Relaxed structures: CrN

In CrN, one Cr atom in 16 was replaced by Li, Zn or Ge. All runs used one cell of 32 atoms, in which the atoms and the lattice relaxed.

CrN (Fm-3m), spin-polarized, not the ground state, relaxed in r2SCAN+rVV10:
{"group": "Fm-3m", "cell": {"a": 4.172}, "sites": [["Cr", "4a", 0, 0, 0], ["N", "4b", 0, 0, 0.5]]}

CrN (Fm-3m), spin-polarized, not the ground state, relaxed in HSE03:
{"group": "Fm-3m", "cell": {"a": 4.18}, "sites": [["Cr", "4a", 0, 0, 0], ["N", "4b", 0, 0, 0.5]]}

CrN (Fm-3m), spin-polarized, not the ground state, relaxed in HSE06:
{"group": "Fm-3m", "cell": {"a": 4.179}, "sites": [["Cr", "4a", 0, 0, 0], ["N", "4b", 0, 0, 0.5]]}

Li substituting for Cr in CrN (Fm-3m), 1 in 16, spin-polarized, not the ground state, relaxed in r2SCAN:
{"group": "Im-3m", "cell": {"a": 8.327}, "sites": [["Cr", "6b", 0, 0, 0.5], ["Cr", "24h", 0, 0.2466, 0.2466], ["Li", "2a", 0, 0, 0], ["N", "8c", 0.25, 0.25, 0.25], ["N", "12d", 0, 0.25, 0.5], ["N", "12e", 0, 0, 0.2585]]}

Li substituting for Cr in CrN (Fm-3m), 1 in 16, spin-polarized, not the ground state, relaxed in PBEsol:
{"group": "Im-3m", "cell": {"a": 8.074}, "sites": [["Cr", "6b", 0, 0, 0.5], ["Cr", "24h", 0, 0.2453, 0.2453], ["Li", "2a", 0, 0, 0], ["N", "8c", 0.25, 0.25, 0.25], ["N", "12d", 0, 0.25, 0.5], ["N", "12e", 0, 0, 0.2535]]}

Li substituting for Cr in CrN (Fm-3m), 1 in 16, spin-polarized, not the ground state, relaxed in r2SCAN+rVV10:
{"group": "Im-3m", "cell": {"a": 8.304}, "sites": [["Cr", "6b", 0, 0, 0.5], ["Cr", "24h", 0, 0.2466, 0.2466], ["Li", "2a", 0, 0, 0], ["N", "8c", 0.25, 0.25, 0.25], ["N", "12d", 0, 0.25, 0.5], ["N", "12e", 0, 0, 0.258]]}

Li substituting for Cr in CrN (Fm-3m), 1 in 16, spin-polarized, not the ground state, relaxed in HSE03:
{"group": "Im-3m", "cell": {"a": 8.326}, "sites": [["Cr", "6b", 0, 0, 0.5], ["Cr", "24h", 0, 0.2469, 0.2469], ["Li", "2a", 0, 0, 0], ["N", "8c", 0.25, 0.25, 0.25], ["N", "12d", 0, 0.25, 0.5], ["N", "12e", 0, 0, 0.2582]]}

Li substituting for Cr in CrN (Fm-3m), 1 in 16, spin-polarized, not the ground state, relaxed in HSE06:
{"group": "Im-3m", "cell": {"a": 8.322}, "sites": [["Cr", "6b", 0, 0, 0.5], ["Cr", "24h", 0, 0.2469, 0.2469], ["Li", "2a", 0, 0, 0], ["N", "8c", 0.25, 0.25, 0.25], ["N", "12d", 0, 0.25, 0.5], ["N", "12e", 0, 0, 0.2577]]}

Zn substituting for Cr in CrN (Fm-3m), 1 in 16, spin-polarized, not the ground state, relaxed in r2SCAN:
{"group": "Im-3m", "cell": {"a": 8.374}, "sites": [["Cr", "6b", 0, 0, 0.5], ["Cr", "24h", 0, 0.2489, 0.2489], ["N", "8c", 0.25, 0.25, 0.25], ["N", "12d", 0, 0.25, 0.5], ["N", "12e", 0, 0, 0.2586], ["Zn", "2a", 0, 0, 0]]}

Zn substituting for Cr in CrN (Fm-3m), 1 in 16, spin-polarized, not the ground state, relaxed in PBEsol:
{"group": "Im-3m", "cell": {"a": 8.137}, "sites": [["Cr", "6b", 0, 0, 0.5], ["Cr", "24h", 0, 0.2528, 0.2528], ["N", "8c", 0.25, 0.25, 0.25], ["N", "12d", 0, 0.25, 0.5], ["N", "12e", 0, 0, 0.2573], ["Zn", "2a", 0, 0, 0]]}

Zn substituting for Cr in CrN (Fm-3m), 1 in 16, spin-polarized, not the ground state, relaxed in r2SCAN+rVV10:
{"group": "Im-3m", "cell": {"a": 8.354}, "sites": [["Cr", "6b", 0, 0, 0.5], ["Cr", "24h", 0, 0.2489, 0.2489], ["N", "8c", 0.25, 0.25, 0.25], ["N", "12d", 0, 0.25, 0.5], ["N", "12e", 0, 0, 0.2585], ["Zn", "2a", 0, 0, 0]]}

Zn substituting for Cr in CrN (Fm-3m), 1 in 16, spin-polarized, not the ground state, relaxed in HSE03:
{"group": "Im-3m", "cell": {"a": 8.364}, "sites": [["Cr", "6b", 0, 0, 0.5], ["Cr", "24h", 0, 0.249, 0.249], ["N", "8c", 0.25, 0.25, 0.25], ["N", "12d", 0, 0.25, 0.5], ["N", "12e", 0, 0, 0.259], ["Zn", "2a", 0, 0, 0]]}

Zn substituting for Cr in CrN (Fm-3m), 1 in 16, spin-polarized, not the ground state, relaxed in HSE06:
{"group": "Im-3m", "cell": {"a": 8.36}, "sites": [["Cr", "6b", 0, 0, 0.5], ["Cr", "24h", 0, 0.2489, 0.2489], ["N", "8c", 0.25, 0.25, 0.25], ["N", "12d", 0, 0.25, 0.5], ["N", "12e", 0, 0, 0.259], ["Zn", "2a", 0, 0, 0]]}

Ge substituting for Cr in CrN (Fm-3m), 1 in 16, spin-polarized, not the ground state, relaxed in r2SCAN:
{"group": "Im-3m", "cell": {"a": 8.372}, "sites": [["Cr", "6b", 0, 0, 0.5], ["Cr", "24h", 0, 0.251, 0.251], ["Ge", "2a", 0, 0, 0], ["N", "8c", 0.25, 0.25, 0.25], ["N", "12d", 0, 0.25, 0.5], ["N", "12e", 0, 0, 0.2441]]}

Ge substituting for Cr in CrN (Fm-3m), 1 in 16, spin-polarized, not the ground state, relaxed in PBEsol:
{"group": "Im-3m", "cell": {"a": 8.148}, "sites": [["Cr", "6b", 0, 0, 0.5], ["Cr", "24h", 0, 0.2575, 0.2575], ["Ge", "2a", 0, 0, 0], ["N", "8c", 0.25, 0.25, 0.25], ["N", "12d", 0, 0.25, 0.5], ["N", "12e", 0, 0, 0.2456]]}

Ge substituting for Cr in CrN (Fm-3m), 1 in 16, spin-polarized, not the ground state, relaxed in r2SCAN+rVV10:
{"group": "Im-3m", "cell": {"a": 8.354}, "sites": [["Cr", "6b", 0, 0, 0.5], ["Cr", "24h", 0, 0.251, 0.251], ["Ge", "2a", 0, 0, 0], ["N", "8c", 0.25, 0.25, 0.25], ["N", "12d", 0, 0.25, 0.5], ["N", "12e", 0, 0, 0.2443]]}

Ge substituting for Cr in CrN (Fm-3m), 1 in 16, spin-polarized, not the ground state, relaxed in HSE03:
{"group": "Im-3m", "cell": {"a": 8.345}, "sites": [["Cr", "6b", 0, 0, 0.5], ["Cr", "24h", 0, 0.2508, 0.2508], ["Ge", "2a", 0, 0, 0], ["N", "8c", 0.25, 0.25, 0.25], ["N", "12d", 0, 0.25, 0.5], ["N", "12e", 0, 0, 0.2439]]}

Ge substituting for Cr in CrN (Fm-3m), 1 in 16, spin-polarized, not the ground state, relaxed in HSE06:
{"group": "Im-3m", "cell": {"a": 8.341}, "sites": [["Cr", "6b", 0, 0, 0.5], ["Cr", "24h", 0, 0.2508, 0.2508], ["Ge", "2a", 0, 0, 0], ["N", "8c", 0.25, 0.25, 0.25], ["N", "12d", 0, 0.25, 0.5], ["N", "12e", 0, 0, 0.2439]]}
